Relaxed structures from a DFT study of interstitial Al in Si2CN4 (Aea2)

They can include metastable forms and reference structures, such as a clean host or a free molecule. Learned potentials proposed many of the starting structures, and made any amorphous part.

A periodic cell (1 Al, 12 C, 48 N and 24 Si atoms, charge +1), relaxed in r2SCAN:
85
Lattice="10.9346 0 0 5.4673 -6.963 -7.2743 5.4673 6.963 -7.2743" pbc="T T T"
C 10.965 -0.06 -14.311
C 16.351 -0.036 -14.276
N 13.75 -1.233 -12.021
N 19.312 -1.14 -11.86
C 13.612 -0.038 -11.924
C 19.195 0.061 -11.865
N 13.461 1.153 -11.773
N 19.069 1.261 -11.805
N 15.769 -3.046 -11.336
Si 7.718 -4.187 -9.708
Si 13.19 -4.155 -9.669
Si 10.447 -2.814 -9.658
N 16.495 1.149 -9.711
Si 11.492 2.822 -9.696
Si 16.971 2.83 -9.746
Si 8.738 4.105 -9.665
Si 14.241 4.13 -9.696
Si 15.931 -2.803 -9.634
N 11.124 1.191 -9.515
N 10.809 -1.197 -9.352
C 10.959 -0.001 -9.448
C 16.428 -0.001 -9.434
N 14.387 -3.122 -8.951
N 16.428 -1.166 -8.956
N 11.666 -3.816 -8.935
N 17.134 -3.827 -8.945
N 8.94 -3.248 -8.942
N 7.548 3.036 -8.946
N 13.003 3.191 -8.939
N 15.748 3.718 -8.933
N 10.264 3.775 -8.94
Si 6.045 -4.238 -7.277
Si 11.508 -4.188 -7.258
Si 8.768 -2.873 -7.269
Si 14.23 -2.801 -7.275
Si 7.631 2.577 -7.252
Si 13.147 2.849 -7.255
Si 10.369 4.093 -7.253
Si 15.91 4.095 -7.257
Al 6.405 -0.753 -7.056
C 8.599 -0.01 -7.084
N 7.522 0.83 -7.08
N 5.569 -5.818 -6.99
N 11.188 -5.828 -6.977
N 8.151 -1.299 -7.039
N 13.932 -1.167 -6.959
C 13.693 0.019 -7.011
N 13.503 1.207 -6.999
N 5.422 5.703 -7.023
N 10.565 5.76 -6.972
N 15.787 -3.177 -6.575
N 7.563 -3.894 -6.524
N 13.034 -3.78 -6.528
N 10.295 -3.193 -6.525
N 6.147 3.089 -6.485
N 11.65 3.225 -6.496
N 8.902 3.537 -6.496
N 14.381 3.804 -6.512
N 5.538 -1.089 -5.188
Si 5.004 -2.795 -4.901
Si 10.44 -2.769 -4.864
Si 8.75 4.108 -4.862
Si 7.714 -4.176 -4.833
Si 13.208 -4.09 -4.849
Si 6.025 2.871 -4.791
Si 11.49 2.868 -4.819
Si 14.228 4.193 -4.837
C 5.548 0.061 -4.688
N 10.758 -1.13 -4.629
C 10.901 0.068 -4.62
N 11.044 1.265 -4.528
N 5.622 1.208 -4.395
N 6.207 -3.698 -4.089
N 11.694 -3.703 -4.11
N 8.944 -3.204 -4.098
N 3.494 -3.078 -4.111
N 7.557 3.149 -4.069
N 13.022 3.203 -4.091
N 4.814 3.839 -4.078
N 8.45 -1.193 -2.165
C 2.693 -0.064 -2.174
C 8.305 0.005 -2.161
N 2.574 1.134 -2.212
N 2.807 -1.264 -2.085
N 8.161 1.203 -2.102

A periodic cell (1 Al, 24 C, 96 N and 48 Si atoms, charge +1), relaxed in r2SCAN:
169
Lattice="0 -13.9259 0 0 0 -14.5487 10.9346 -6.963 -7.2743" pbc="T T T"
C 10.859 -7.065 -21.606
N 10.247 -17.198 -21.083
Si 7.668 -18.159 -19.386
Si 10.392 -16.774 -19.423
Si 8.713 -9.9 -19.448
N 8.311 -8.249 -19.347
N 10.697 -15.133 -19.183
C 8.123 -7.064 -19.222
N 7.917 -5.88 -19.054
N 8.893 -17.186 -18.659
N 10.232 -10.196 -18.669
N 7.484 -10.791 -18.625
Si 8.723 -16.747 -16.998
Si 10.395 -9.776 -17.003
Si 4.919 -9.706 -16.953
Si 5.983 -4.079 -16.971
Si 7.654 -11.102 -16.938
C 10.924 -20.87 -16.777
N 8.316 -15.114 -16.825
C 8.167 -13.92 -16.754
N 10.757 -8.138 -16.8
N 5.562 -5.694 -16.758
N 5.307 -8.089 -16.684
C 5.437 -6.891 -16.747
N 8 -12.729 -16.636
N 7.5 -17.687 -16.22
N 10.232 -17.08 -16.229
N 6.133 -10.696 -16.224
N 3.399 -10.056 -16.22
N 8.888 -10.126 -16.23
N 4.786 -3.091 -16.225
Si 10.387 -16.716 -14.553
Si 0.546 -11.197 -14.554
Si 8.738 -9.745 -14.555
Si 2.234 -4.1 -14.553
Si 7.653 -18.036 -14.539
Si 4.935 -16.667 -14.541
Si 5.971 -11.036 -14.544
Si 3.227 -9.73 -14.539
N 10.761 -15.089 -14.296
N 5.299 -15.043 -14.278
C 5.438 -13.846 -14.298
N 0.233 -12.856 -14.326
N 5.574 -12.649 -14.258
N 8.381 -8.117 -14.309
C 2.73 -6.921 -14.308
C 8.184 -6.928 -14.313
N 2.669 -5.717 -14.326
N 7.983 -5.74 -14.258
N 2.799 -8.124 -14.229
N 6.145 -17.639 -13.79
N 8.878 -17.074 -13.796
N 2.05 -10.765 -13.804
N 7.503 -10.701 -13.813
N 10.247 -10.114 -13.79
N 4.764 -10.047 -13.805
N 0.711 -3.79 -13.802
N 3.429 -3.11 -13.775
Si 7.652 -11.103 -12.153
Si 8.724 -16.743 -12.112
Si 2.214 -11.06 -12.118
Si 10.392 -9.772 -12.104
Si 4.926 -9.685 -12.134
Si 0.56 -4.174 -12.13
Si 5.978 -4.07 -12.115
Si 3.269 -2.742 -12.096
C 10.925 -20.875 -11.868
C 8.131 -13.939 -11.895
N 7.927 -12.751 -11.91
N 5.319 -8.064 -11.863
C 0.007 -6.989 -11.921
C 5.394 -6.86 -11.88
N 2.857 -15.061 -11.803
N 8.309 -15.13 -11.814
C 2.739 -13.861 -11.842
N 2.633 -12.664 -11.798
N 10.704 -8.135 -11.821
N 0.267 -5.812 -11.85
N 5.458 -5.654 -11.835
N 7.517 -17.747 -11.381
N 10.237 -17.102 -11.369
N 0.695 -10.73 -11.373
N 6.145 -10.678 -11.401
N 8.89 -10.206 -11.361
N 3.416 -10.059 -11.374
N 2.07 -3.757 -11.375
N 4.828 -16.931 -11.336
Si 5.964 -11.112 -9.763
Si 7.681 -18.184 -9.726
Si 10.392 -16.783 -9.682
N 5.462 -12.794 -9.714
Si 0.52 -11.086 -9.701
Si 8.694 -9.915 -9.673
Si 3.261 -9.745 -9.689
Si 2.21 -4.113 -9.702
Si 4.98 -16.735 -9.634
C 8.117 -7.111 -9.467
N 7.971 -5.912 -9.513
N 10.703 -15.15 -9.382
C 5.442 -13.941 -9.42
N 0.159 -12.715 -9.423
N 8.242 -8.308 -9.367
N 2.977 -8.11 -9.369
C 2.789 -6.918 -9.418
N 2.618 -5.724 -9.397
N 6.165 -17.785 -8.959
N 8.899 -17.249 -8.951
N 7.474 -10.949 -8.954
N 2.031 -10.704 -8.951
N 10.224 -10.254 -8.954
N 0.695 -3.75 -8.95
N 3.427 -3.111 -8.965
N 5.484 -15.106 -8.932
N 4.766 -10.204 -8.941
Si 8.732 -16.861 -7.281
Si 7.574 -11.402 -7.266
Si 2.178 -11.068 -7.277
Si 10.342 -9.907 -7.278
Si 4.935 -9.847 -7.264
Si 6.005 -4.264 -7.292
Si 0.532 -4.114 -7.272
Si 3.269 -2.791 -7.29
N 8.128 -15.277 -7.061
Al 6.382 -14.728 -7.081
C 8.575 -13.979 -7.093
N 7.473 -13.146 -7.089
N 2.99 -15.077 -6.984
C 2.757 -13.891 -7.04
N 2.575 -12.702 -7.036
N 5.403 -8.248 -7
N 10.542 -8.232 -7.014
C 5.463 -7.048 -7.037
C 0.01 -6.934 -7.036
N 5.52 -5.842 -7.011
N 0.198 -5.743 -6.99
N 4.822 -3.19 -6.593
N 7.517 -17.867 -6.53
N 6.091 -10.872 -6.495
N 0.669 -10.727 -6.526
N 8.859 -10.455 -6.534
N 3.402 -10.113 -6.522
N 2.056 -3.731 -6.533
N 5.523 -15.013 -5.24
Si 4.979 -16.713 -4.924
Si 3.242 -9.703 -4.856
Si 2.239 -4.061 -4.854
Si 0.528 -11.087 -4.847
Si 5.957 -11.06 -4.796
C 5.498 -13.865 -4.729
N 0.214 -12.726 -4.58
N 2.888 -8.064 -4.632
C 2.793 -6.862 -4.625
N 2.714 -5.657 -4.565
N 5.528 -12.723 -4.411
N 6.169 -17.627 -4.104
N 2.035 -10.673 -4.103
N 4.758 -10.067 -4.089
N 0.721 -3.745 -4.102
N 3.461 -3.024 -4.138
Si 2.212 -11.048 -2.433
Si 0.566 -4.18 -2.438
Si 3.273 -2.744 -2.429
N 2.909 -15.05 -2.157
C 2.779 -13.852 -2.205
N 2.674 -12.655 -2.203
C 0.025 -7.009 -2.188
N 0.303 -5.836 -2.242
N 0.693 -10.783 -1.674
N 2.067 -3.733 -1.689

A periodic cell (24 C, 96 N and 48 Si atoms), relaxed in r2SCAN:
168
Lattice="0 -13.9259 0 0 0 -14.5487 10.9346 -6.963 -7.2743" pbc="T T T"
N 10.712 -8.19 -21.568
N 10.243 -17.175 -21.077
Si 7.654 -18.113 -19.389
Si 10.396 -16.781 -19.409
Si 8.734 -9.826 -19.414
N 10.735 -15.143 -19.176
N 8.371 -8.191 -19.205
C 8.178 -7.003 -19.168
N 7.982 -5.815 -19.073
N 8.887 -17.151 -18.654
N 10.245 -10.183 -18.657
N 7.511 -10.768 -18.646
Si 8.732 -16.756 -16.986
Si 7.663 -11.114 -16.967
Si 4.939 -9.755 -16.974
Si 10.401 -9.791 -16.988
Si 5.986 -4.125 -16.968
N 8.361 -15.122 -16.773
N 10.764 -8.157 -16.766
C 8.192 -13.93 -16.748
N 8.022 -12.737 -16.667
N 5.325 -8.136 -16.693
C 5.456 -6.938 -16.724
N 5.586 -5.74 -16.691
N 7.507 -17.705 -16.224
N 10.246 -17.109 -16.229
N 6.149 -10.734 -16.226
N 3.42 -10.103 -16.225
N 8.889 -10.145 -16.23
N 4.78 -3.138 -16.226
Si 10.399 -16.743 -14.552
Si 0.554 -11.145 -14.553
Si 8.737 -9.777 -14.555
Si 2.221 -4.129 -14.553
Si 7.66 -18.065 -14.548
Si 4.936 -16.711 -14.548
Si 5.99 -11.08 -14.55
Si 3.259 -9.758 -14.545
N 5.324 -15.091 -14.277
N 10.751 -15.112 -14.3
C 5.46 -13.894 -14.306
N 0.25 -12.788 -14.297
N 5.595 -12.697 -14.271
N 2.851 -8.144 -14.254
N 8.386 -8.147 -14.304
C 8.194 -6.958 -14.317
C 2.749 -6.944 -14.309
N 8.002 -5.768 -14.27
N 2.648 -5.743 -14.301
C 0.013 -0.044 -14.323
N 6.148 -17.689 -13.802
N 8.888 -17.11 -13.798
N 2.057 -10.748 -13.798
N 7.51 -10.733 -13.806
N 4.78 -10.102 -13.801
N 10.248 -10.143 -13.799
N 0.699 -3.805 -13.803
N 3.42 -3.141 -13.8
Si 8.732 -16.762 -12.119
Si 2.218 -11.094 -12.119
Si 7.662 -11.12 -12.136
Si 4.944 -9.762 -12.122
Si 10.398 -9.792 -12.12
Si 0.548 -4.169 -12.128
Si 5.984 -4.132 -12.13
Si 3.262 -2.798 -12.121
C 2.746 -13.907 -11.872
C 8.192 -13.946 -11.899
N 8.011 -12.755 -11.904
C 0.007 -6.992 -11.912
C 5.463 -6.948 -11.888
N 0.213 -5.804 -11.867
N 5.567 -5.748 -11.87
N 2.867 -15.106 -11.844
N 8.373 -15.137 -11.836
N 2.626 -12.708 -11.836
N 10.735 -8.161 -11.84
N 5.359 -8.149 -11.844
N 7.506 -17.73 -11.38
N 10.245 -17.133 -11.371
N 0.695 -10.756 -11.375
N 6.15 -10.755 -11.382
N 8.888 -10.175 -11.374
N 3.423 -10.105 -11.375
N 2.054 -3.781 -11.376
N 4.781 -3.152 -11.376
Si 7.656 -18.115 -9.709
Si 4.943 -16.75 -9.695
Si 10.394 -16.777 -9.692
Si 0.539 -11.11 -9.697
Si 5.99 -11.124 -9.709
Si 3.275 -9.767 -9.694
Si 8.729 -9.83 -9.696
Si 2.204 -4.136 -9.699
C 5.463 -13.94 -9.459
N 5.587 -12.742 -9.459
C 8.179 -7.017 -9.469
N 8.008 -5.824 -9.472
C 0.004 -0.002 -9.481
N 5.338 -15.138 -9.395
N 10.719 -15.143 -9.41
N 0.179 -12.736 -9.413
N 8.347 -8.21 -9.407
N 2.924 -8.144 -9.399
C 2.746 -6.952 -9.447
N 2.569 -5.761 -9.431
N 6.147 -17.743 -8.953
N 7.512 -10.804 -8.954
N 2.051 -10.734 -8.952
N 10.245 -10.196 -8.953
N 4.788 -10.146 -8.951
N 0.688 -3.777 -8.95
N 3.422 -3.17 -8.952
N 8.885 -17.17 -8.949
Si 8.726 -16.814 -7.274
Si 7.658 -11.173 -7.277
Si 2.207 -11.095 -7.276
Si 4.951 -9.796 -7.274
Si 10.395 -9.829 -7.28
Si 5.98 -4.17 -7.275
Si 0.538 -4.139 -7.274
Si 3.27 -2.806 -7.277
N 8.345 -15.192 -7
N 2.898 -15.107 -7.012
C 8.174 -13.999 -7.039
C 2.742 -13.912 -7.042
N 7.997 -12.806 -7.019
N 2.587 -12.717 -7.013
N 5.367 -8.183 -6.999
C 0.001 -6.958 -7.042
C 5.457 -6.981 -7.035
N 0.185 -5.768 -7
N 5.545 -5.779 -7.008
N 7.507 -17.783 -6.525
N 6.151 -10.784 -6.523
N 0.69 -10.738 -6.528
N 8.89 -10.223 -6.53
N 3.427 -10.129 -6.529
N 2.051 -3.77 -6.528
N 4.786 -3.168 -6.529
Si 4.941 -16.733 -4.853
Si 0.544 -11.112 -4.853
Si 3.267 -9.759 -4.856
Si 2.212 -4.127 -4.853
Si 5.988 -11.108 -4.839
N 5.327 -15.113 -4.588
C 5.456 -13.915 -4.596
N 0.216 -12.749 -4.6
N 2.876 -8.137 -4.603
C 2.748 -6.939 -4.621
N 2.622 -5.741 -4.58
C 0.008 -0.01 -4.612
N 5.584 -12.718 -4.54
N 6.147 -17.709 -4.098
N 2.053 -10.728 -4.104
N 4.784 -10.108 -4.104
N 0.692 -3.79 -4.104
N 3.419 -3.145 -4.105
Si 2.218 -11.089 -2.43
Si 0.55 -4.169 -2.431
Si 3.262 -2.792 -2.427
C 2.751 -13.902 -2.191
N 2.639 -12.703 -2.176
C 0.01 -6.995 -2.189
N 0.234 -5.811 -2.183
N 2.866 -15.102 -2.145
N 0.696 -10.767 -1.678
N 2.054 -3.774 -1.68

A periodic cell (1 Al, 12 C, 48 N and 24 Si atoms, charge -3), relaxed in r2SCAN:
85
Lattice="10.9346 0 0 5.4673 -6.963 -7.2743 5.4673 6.963 -7.2743" pbc="T T T"
C 16.503 -0.036 -14.365
C 10.9 0.087 -14.301
N 13.961 -1.134 -11.976
N 19.17 -1.198 -11.926
C 19.109 0.007 -11.945
C 13.786 0.062 -11.926
N 19.033 1.212 -11.944
N 13.626 1.26 -11.854
N 10.262 -3.058 -11.347
Si 7.657 -4.138 -9.696
Si 13.132 -4.11 -9.732
Si 15.849 -2.682 -9.665
Si 8.696 4.086 -9.659
Si 14.248 4.254 -9.71
Si 10.424 -2.643 -9.622
Si 11.489 2.692 -9.648
Si 16.806 2.683 -9.617
N 15.946 -1.07 -9.256
N 11.184 1.144 -9.253
N 10.698 -1.116 -9.162
N 16.102 1.279 -9.061
N 11.628 -3.782 -8.976
N 8.896 -3.217 -8.955
N 13.038 3.256 -9.02
N 10.246 3.768 -8.972
N 15.78 3.968 -8.965
N 17.109 -3.66 -8.934
N 14.371 -3.271 -8.936
N 7.491 3.05 -8.942
C 15.586 0.1 -8.774
C 11.172 -0.01 -8.597
C 14.325 0.088 -7.687
Si 13.256 2.8 -7.38
Si 11.513 -4.154 -7.307
Si 5.989 -4.046 -7.267
Si 8.763 -2.856 -7.288
Si 14.204 -2.718 -7.31
N 13.624 1.14 -7.271
Si 7.674 2.772 -7.253
Si 10.461 4.101 -7.307
Si 15.903 4.225 -7.276
N 13.789 -1.065 -7.209
N 11.357 -5.834 -7.088
N 5.565 -5.678 -7.071
N 8.409 -1.223 -6.988
C 8.187 -0.041 -6.98
N 10.72 5.764 -7.047
N 7.93 1.138 -6.894
N 5.292 5.856 -6.915
Al 12.056 -0.098 -6.663
N 11.738 3.206 -6.577
N 7.508 -3.76 -6.506
N 12.976 -3.673 -6.502
N 10.225 -3.34 -6.524
N 15.714 -3.085 -6.498
N 6.192 3.27 -6.51
N 8.948 3.721 -6.534
N 14.412 3.785 -6.524
N 11.13 -1.172 -5.182
N 11.377 1.011 -5.125
Si 10.498 -2.754 -4.903
Si 11.511 2.71 -4.915
Si 8.809 4.161 -4.87
Si 7.707 -4.072 -4.82
Si 13.121 -4.12 -4.832
Si 4.944 -2.789 -4.801
Si 5.989 2.926 -4.833
Si 14.201 4.156 -4.847
C 5.452 0.071 -4.592
N 5.593 1.272 -4.604
N 5.302 -1.131 -4.525
C 10.815 -0.048 -4.455
N 11.592 -3.855 -4.057
N 6.168 -3.784 -4.08
N 3.41 -3.154 -4.075
N 8.927 -3.017 -4.132
N 13.013 3.137 -4.107
N 7.52 3.287 -4.118
N 10.304 3.758 -4.093
N 7.971 1.206 -2.393
C 8.192 0.039 -2.243
N 2.801 -1.242 -2.082
C 2.625 -0.044 -2.143
N 2.452 1.154 -2.131
N 8.34 -1.135 -2.01

A periodic cell (1 Al, 12 C, 48 N and 24 Si atoms, charge +2, atomic moments summing to 0.4 μB), relaxed in r2SCAN:
85
Lattice="10.9346 0 0 5.4673 -6.963 -7.2743 5.4673 6.963 -7.2743" pbc="T T T"
C 16.354 -0.076 -14.301
C 10.895 0.064 -14.29
C 13.678 0.019 -11.979
N 13.529 1.218 -11.96
N 13.822 -1.179 -11.948
N 19.211 -1.226 -11.845
C 19.096 -0.028 -11.833
N 18.974 1.169 -11.741
Si 11.484 2.772 -9.76
Si 7.663 -4.192 -9.693
Si 13.159 -4.201 -9.732
Si 10.426 -2.886 -9.697
Si 15.862 -2.807 -9.697
N 11.135 1.067 -9.712
Si 16.918 2.811 -9.694
Si 8.748 4.113 -9.703
Si 14.182 4.109 -9.704
C 10.996 -0.094 -9.507
N 16.186 -1.184 -9.371
C 16.343 0.011 -9.444
N 16.489 1.207 -9.442
N 10.879 -1.278 -9.115
N 11.623 -3.9 -8.97
N 17.088 -3.78 -8.959
N 8.891 -3.195 -8.968
N 14.343 -3.203 -8.966
N 12.994 3.066 -8.968
N 7.508 3.161 -8.962
N 10.253 3.655 -8.954
N 15.714 3.82 -8.968
Si 11.492 -4.29 -7.3
Si 5.974 -4.099 -7.282
Si 14.141 -2.868 -7.294
Si 8.729 -2.81 -7.32
Si 13.171 2.757 -7.273
Si 7.633 2.85 -7.285
Si 10.434 4.049 -7.287
Si 15.85 4.2 -7.29
N 8.815 -1.089 -7.066
C 13.579 -0.083 -7.062
C 8.264 0.027 -7.078
N 10.835 5.685 -7.055
N 13.382 -1.307 -7.045
Al 10.921 -1.092 -7.023
N 7.868 1.144 -7.032
N 13.626 1.111 -7.015
N 16.14 5.843 -7.04
N 10.921 -5.825 -6.941
N 5.645 -5.712 -6.928
N 10.359 -3.068 -6.611
N 15.688 -3.093 -6.554
N 12.996 -3.93 -6.537
N 7.505 -3.677 -6.539
N 11.636 3.056 -6.515
N 6.149 3.251 -6.532
N 8.916 3.712 -6.532
N 14.352 3.765 -6.528
Si 7.669 -4.122 -4.881
Si 4.924 -2.77 -4.863
N 10.865 -1.176 -4.912
Si 5.997 2.856 -4.864
Si 8.738 4.149 -4.869
Si 13.16 -4.193 -4.837
Si 10.429 -2.854 -4.834
Si 11.479 2.824 -4.815
Si 14.19 4.14 -4.849
N 5.282 -1.147 -4.593
C 10.967 0.009 -4.563
C 5.423 0.05 -4.629
N 5.558 1.248 -4.614
N 11.088 1.18 -4.397
N 6.162 -3.751 -4.133
N 11.633 -3.794 -4.103
N 3.421 -3.175 -4.115
N 8.909 -3.166 -4.129
N 13.008 3.124 -4.097
N 7.522 3.174 -4.118
N 10.258 3.809 -4.109
N 4.802 3.86 -4.105
N 8.24 -1.261 -2.176
C 8.17 -0.057 -2.217
N 8.099 1.146 -2.206
N 2.982 -1.219 -2.114
C 2.77 -0.031 -2.141
N 2.557 1.157 -2.108

A periodic cell (1 Al, 12 C, 48 N and 24 Si atoms, atomic moments summing to 0.7 μB), relaxed in r2SCAN:
85
Lattice="10.9346 0 0 5.4673 -6.963 -7.2743 5.4673 6.963 -7.2743" pbc="T T T"
C 10.984 -0.057 -14.367
C 16.35 -0.014 -14.323
N 13.739 -1.252 -11.983
C 13.656 -0.048 -11.957
C 19.174 -0.044 -11.926
N 13.541 1.151 -11.897
N 19.036 1.152 -11.937
N 19.318 -1.24 -11.844
C 16.121 -0.023 -9.908
Si 7.681 -4.21 -9.723
Si 13.175 -4.188 -9.701
Si 10.426 -2.874 -9.723
Si 15.911 -2.805 -9.696
Si 16.97 2.703 -9.737
Si 11.489 2.77 -9.72
Si 8.743 4.08 -9.713
Si 14.235 4.092 -9.717
C 10.954 -0.052 -9.476
N 11.126 1.142 -9.452
N 10.775 -1.244 -9.444
N 16.834 0.998 -9.439
N 16.432 -1.19 -9.309
N 11.648 -3.832 -8.969
N 17.107 -3.824 -8.967
N 8.92 -3.27 -8.979
N 14.375 -3.171 -8.974
N 7.536 3.105 -8.963
N 12.997 3.149 -8.969
N 15.734 3.647 -8.972
N 10.267 3.736 -8.971
Al 6.79 -0.229 -8.259
Si 6.022 -4.196 -7.292
Si 11.463 -4.161 -7.29
Si 8.738 -2.825 -7.321
Si 14.216 -2.843 -7.291
N 8.181 -1.184 -7.34
Si 7.692 2.718 -7.282
Si 13.159 2.799 -7.291
Si 10.415 4.105 -7.296
Si 15.909 4.077 -7.309
N 7.793 1 -7.163
N 5.362 5.711 -7.12
N 5.673 -5.825 -7.013
N 11.054 -5.781 -7.003
N 13.872 -1.216 -6.993
C 13.689 -0.024 -7.041
N 13.52 1.169 -7.025
N 10.7 5.756 -7.041
C 8.61 -0.006 -6.863
N 12.988 -3.81 -6.553
N 10.263 -3.135 -6.555
N 7.535 -3.804 -6.547
N 15.731 -3.228 -6.545
N 6.182 3.124 -6.532
N 11.655 3.178 -6.536
N 8.932 3.649 -6.527
N 14.388 3.758 -6.546
Si 7.7 -4.184 -4.876
Si 13.154 -4.188 -4.884
Si 4.955 -2.875 -4.866
Si 10.431 -2.83 -4.861
Si 6.028 2.767 -4.858
Si 11.473 2.806 -4.861
Si 8.745 4.098 -4.869
Si 14.226 4.099 -4.866
N 5.346 -1.248 -4.619
C 5.488 -0.05 -4.623
C 10.944 -0.016 -4.612
N 5.63 1.146 -4.58
N 11.059 1.186 -4.599
N 10.847 -1.219 -4.544
N 11.628 -3.86 -4.137
N 6.178 -3.84 -4.123
N 3.435 -3.226 -4.12
N 8.908 -3.198 -4.126
N 7.549 3.107 -4.108
N 13.003 3.128 -4.122
N 4.811 3.745 -4.126
N 10.278 3.819 -4.109
N 2.903 -1.261 -2.166
N 8.463 -1.231 -2.152
C 2.721 -0.071 -2.208
C 8.279 -0.039 -2.174
N 2.533 1.119 -2.189
N 8.103 1.155 -2.131

A periodic cell (1 Al, 12 C, 48 N and 24 Si atoms, charge +3), relaxed in HSE06:
85
Lattice="10.9346 0 0 5.4673 -6.963 -7.2743 5.4673 6.963 -7.2743" pbc="T T T"
C 10.987 0.009 -14.27
C 16.403 0.026 -14.324
N 18.993 1.143 -11.952
C 19.097 -0.048 -11.903
C 13.714 0.175 -11.863
N 13.603 1.355 -11.9
N 19.189 -1.242 -11.804
N 13.838 -1.026 -11.766
Si 7.672 -4.21 -9.693
Si 13.12 -4.082 -9.735
Si 15.866 -2.889 -9.711
Si 10.383 -2.783 -9.723
N 16.268 -1.263 -9.66
Si 16.933 2.729 -9.666
Si 11.467 2.849 -9.714
Si 8.702 4.091 -9.683
Si 14.244 4.149 -9.683
C 16.389 -0.074 -9.541
C 10.952 0.02 -9.491
N 11.14 1.205 -9.482
N 10.77 -1.169 -9.445
N 16.51 1.112 -9.391
N 11.621 -3.791 -8.997
N 17.076 -3.85 -8.961
N 8.87 -3.169 -8.967
N 12.984 3.248 -8.962
N 10.241 3.8 -8.95
N 15.746 3.78 -8.951
N 14.351 -3.222 -8.947
N 7.548 3.015 -8.911
Si 5.987 -4.135 -7.259
Si 11.467 -4.126 -7.3
Si 8.743 -2.785 -7.309
Si 14.182 -2.799 -7.272
Si 13.146 2.833 -7.294
Si 10.411 4.202 -7.298
Si 15.875 4.169 -7.273
Si 7.673 2.832 -7.217
N 11.124 -5.757 -7.101
N 13.829 -1.162 -7.113
N 8.463 -1.039 -7.086
C 13.643 0.02 -7.082
N 13.44 1.202 -6.996
N 5.332 5.785 -7.006
N 5.716 -5.771 -6.938
N 10.752 5.807 -6.948
C 8.324 0.086 -6.781
N 12.956 -3.755 -6.525
N 7.486 -3.633 -6.529
N 10.243 -3.155 -6.537
N 15.689 -3.173 -6.529
N 6.136 3.15 -6.54
N 11.62 3.214 -6.548
N 14.357 3.795 -6.534
N 8.876 3.868 -6.525
N 8.229 1.284 -6.382
Si 13.147 -4.193 -4.863
Si 7.668 -3.991 -4.86
Si 10.458 -2.882 -4.853
Si 4.89 -2.8 -4.851
Si 5.934 2.814 -4.875
Si 11.489 2.816 -4.907
Si 14.167 4.137 -4.859
Si 8.707 4.387 -4.902
N 10.961 -1.203 -4.668
C 10.927 -0.033 -4.716
N 10.729 1.205 -4.708
N 5.161 -1.137 -4.622
C 5.431 0.024 -4.595
Al 8.902 1.803 -4.594
N 5.741 1.189 -4.516
N 7.551 3.222 -4.203
N 11.63 -3.851 -4.076
N 6.165 -3.689 -4.099
N 3.405 -3.224 -4.084
N 8.91 -3.024 -4.11
N 12.962 3.099 -4.114
N 10.105 3.597 -4.129
N 4.76 3.792 -4.115
N 8.284 1.232 -2.852
C 8.369 0.047 -2.44
C 2.682 -0.072 -2.176
N 2.603 1.13 -2.185
N 2.745 -1.272 -2.125
N 8.484 -1.083 -2.15

A periodic cell (1 Al, 12 C, 48 N and 24 Si atoms, charge +2, net moment 1 μB), relaxed in HSE06:
85
Lattice="10.9346 0 0 5.4673 -6.963 -7.2743 5.4673 6.963 -7.2743" pbc="T T T"
C 10.817 -0.101 -14.359
C 16.35 0.047 -14.294
N 13.627 -1.121 -12.441
C 13.572 0.058 -12.019
N 19.313 -1.117 -11.878
C 19.177 0.076 -11.893
N 19.048 1.271 -11.859
N 13.504 1.195 -11.747
Si 7.64 -4.148 -9.738
Si 13.133 -4.138 -9.676
Si 10.379 -2.834 -9.69
Si 15.873 -2.85 -9.674
Si 11.439 2.796 -9.662
Si 16.89 2.774 -9.71
Si 14.18 4.161 -9.654
Si 8.692 4.13 -9.641
C 16.444 -0.053 -9.462
N 16.577 1.138 -9.451
N 10.685 -1.193 -9.426
N 16.318 -1.245 -9.428
C 10.869 -0.007 -9.424
N 11.051 1.18 -9.377
N 17.067 -3.891 -8.945
N 11.616 -3.775 -8.935
N 8.877 -3.282 -8.931
N 14.35 -3.159 -8.939
N 7.477 3.13 -8.93
N 12.949 3.183 -8.929
N 15.683 3.718 -8.93
N 10.223 3.812 -8.943
Si 6.001 -4.301 -7.25
Si 11.478 -4.101 -7.254
Si 8.705 -2.888 -7.262
Si 14.227 -2.8 -7.258
Si 7.631 2.645 -7.284
Si 13.118 2.831 -7.254
Si 15.884 4.071 -7.262
Si 10.389 4.201 -7.288
N 6.039 -6.014 -7.077
N 8.29 -1.254 -7.059
N 11.208 -5.773 -6.987
N 14.01 -1.136 -7.001
C 8.261 -0.065 -7.025
C 13.721 0.03 -6.998
Al 7.648 5.528 -7.034
N 5.765 5.598 -7.04
N 10.48 5.863 -7.003
N 8.249 1.143 -6.94
N 13.442 1.2 -6.946
N 8.738 3.882 -6.604
N 7.498 -3.837 -6.485
N 12.96 -3.687 -6.496
N 15.692 -3.338 -6.492
N 10.219 -3.197 -6.503
N 6.131 3.02 -6.516
N 11.583 3.254 -6.519
N 14.344 3.831 -6.523
Si 11.429 2.861 -4.852
Si 7.645 -4.076 -4.799
Si 13.129 -4.08 -4.83
Si 4.927 -2.834 -4.845
Si 10.387 -2.78 -4.836
Si 5.961 2.772 -4.809
Si 8.681 4.158 -4.842
Si 14.187 4.209 -4.847
N 5.379 -1.214 -4.694
N 10.77 -1.144 -4.621
C 5.51 -0.028 -4.593
C 10.908 0.048 -4.628
N 11.049 1.241 -4.584
N 5.65 1.157 -4.438
N 6.122 -3.807 -4.063
N 11.601 -3.761 -4.088
N 8.87 -3.136 -4.069
N 3.378 -3.049 -4.055
N 7.476 3.242 -4.078
N 12.941 3.242 -4.108
N 4.752 3.778 -4.097
N 10.194 3.849 -4.115
N 2.568 1.094 -2.373
C 8.225 0.014 -2.157
N 8.067 1.202 -2.198
N 8.387 -1.174 -2.068
C 2.666 -0.033 -2.069
N 2.741 -1.217 -1.637
